Relaxed structures: Na3ZrF8

One point defect at a time was put into Na3ZrF8: F vacancy (next to 1 Na and 1 Zr); Na vacancy (site 2 of 2); Zr-on-Na antisite (site 2 of 2). The perfect cell has 24 atoms. Its lattice was held, and the atoms relaxed.

A neutral F vacancy (next to 1 Na and 1 Zr) in Na3ZrF8 (Cmcm), 24-atom cell, spin-polarized, relaxed in PBE (VASP):
23
Lattice="0 0 -7.1221 -7.5525 0 0 -3.7762 7.2419 0" pbc="T T T"
F -4.203 2.296 -7.084
F -7.509 5.329 -6.863
F -3.785 5.651 -6.394
F -2.251 0.218 -5.342
F -5.143 0.347 -5.342
Na -7.471 0.628 -5.342
Zr -3.597 1.633 -5.342
F -2.129 2.981 -5.342
Na -9.284 5.218 -5.342
Na -5.79 5.22 -5.342
F -3.785 5.651 -4.289
F -7.509 5.329 -3.821
F -4.203 2.296 -3.599
F -7.547 1.245 -3.207
Na -5.833 1.9 -1.781
Na -1.585 1.918 -1.781
F -9.049 4.122 -1.781
F -6.015 4.162 -1.781
Zr -7.547 5.457 -1.781
Na -3.775 6.628 -1.781
F -8.988 6.892 -1.781
F -6.187 6.99 -1.781
F -7.547 1.245 -0.354

A neutral Na vacancy (site 2 of 2) in Na3ZrF8 (Cmcm), 24-atom cell, spin-polarized, relaxed in PBE (VASP):
23
Lattice="0 0 -7.1221 -7.5525 0 0 -3.7762 7.2419 0" pbc="T T T"
F -7.855 4.747 -6.888
F -7.226 0.05 -6.191
F -4.177 0.194 -5.342
F -1.779 1.703 -5.342
Zr -3.732 2.132 -5.342
F -5.631 2.76 -5.342
Na -7.707 3.1 -5.342
F -3.106 4.068 -5.342
Na -9.302 5.784 -5.342
F -7.226 0.05 -4.492
F -7.855 4.747 -3.795
F -3.808 2.029 -3.283
F -7.454 0.417 -2.728
Na -2.193 1.368 -1.781
Na -5.586 1.702 -1.781
F -8.247 2.916 -1.781
F -5.761 3.965 -1.781
Zr -7.642 4.819 -1.781
Na -4.162 5.558 -1.781
F -9.466 5.663 -1.781
F -6.497 6.489 -1.781
F -7.454 0.417 -0.833
F -3.808 2.029 -0.278

A neutral Zr-on-Na antisite (site 2 of 2) in Na3ZrF8 (Cmcm), 24-atom cell, spin-polarized, relaxed in PBE (VASP):
24
Lattice="0 0 -7.1221 -7.5525 0 0 -3.7762 7.2419 0" pbc="T T T"
F -7.292 5.325 -6.78
F -4.149 5.554 -6.712
F -2.335 0.296 -5.342
F -5.21 0.411 -5.342
Na -7.531 1.633 -5.342
Zr -3.767 1.837 -5.342
F -2.221 3.165 -5.342
F -5.294 3.297 -5.342
Zr -5.627 5.441 -5.342
Na -9.682 5.471 -5.342
F -4.149 5.554 -3.971
F -7.292 5.325 -3.903
F -3.773 1.891 -3.334
F -7.529 1.297 -3.202
Na -5.737 1.772 -1.781
Na -1.748 1.833 -1.781
F -8.966 4.041 -1.781
F -6.019 4.003 -1.781
Zr -7.475 5.354 -1.781
F -8.976 6.717 -1.781
Na -3.777 6.678 -1.781
F -6.092 6.82 -1.781
F -7.529 1.297 -0.359
F -3.773 1.891 -0.228
